Computed properties of Sn2Si2Ge3C (Cm)

This crystal was modelled from SnSiGe2 (Imm2; itself made from Si by substitution) by replacing 25% of the Ge by C in an ordered pattern.

Method
The DFT code relaxed the cell in PBE, with the DFT code's soft PAW datasets, plane waves to 420 eV, Gaussian smearing of 0.1 eV. A copy was also relaxed with the machine-learned potential PET-MAD-S 1.6.

Computing times, on virtual CPUs of a shared Intel Xeon (Granite Rapids) server
Method | k-points | One run
PBE | 9×9×9 | 3.8 min on 2 CPUs
PET-MAD-S 1.6 | n/a | under 1 s on 1 CPU
One run is the wall time to compute the 8-atom cell from scratch, at fixed geometry with those k-points, plus any analysis of its bands, orbitals and charges, which differs between methods.

The density of states is a broadened average over interpolated bands, and can be 20% or more from the value at the Fermi level itself. The formation energy's elemental references include diamond-cubic C.

Structure
The crystal is monoclinic (Cm). Its primitive cell in fractional coordinates:
a, b, c = 3.878, 6.953, 7.658 Å; α, β, γ = 63.21°, 104.67°, 90°
Si 0.4237 0.904 0.8473
Si 0.6055 0.6719 0.2109
C 0.1454 0.5172 0.2909
Ge 0.9051 0.4505 0.8103
Ge 0.0917 0.2911 0.1834
Ge 0.8523 0.8323 0.7046
Sn 0.3219 0.3338 0.6438
Sn 0.6544 0.9992 0.3088

Stability
At 0 K, PBE finds no imaginary vibration at the zone centre. In PBE it is unstable against its elements.

Properties
Method | Formation energy (eV/atom) | Volume per atom (Å³) | Bulk modulus (GPa) | Density of states within 0.4 eV of E_F (states/eV per atom)
PBE | 0.402 | 22.10 | n/a | 0.21
PET-MAD-S 1.6 | 0.410 | 21.48 | 73 | n/a

It has no band gap in PBE.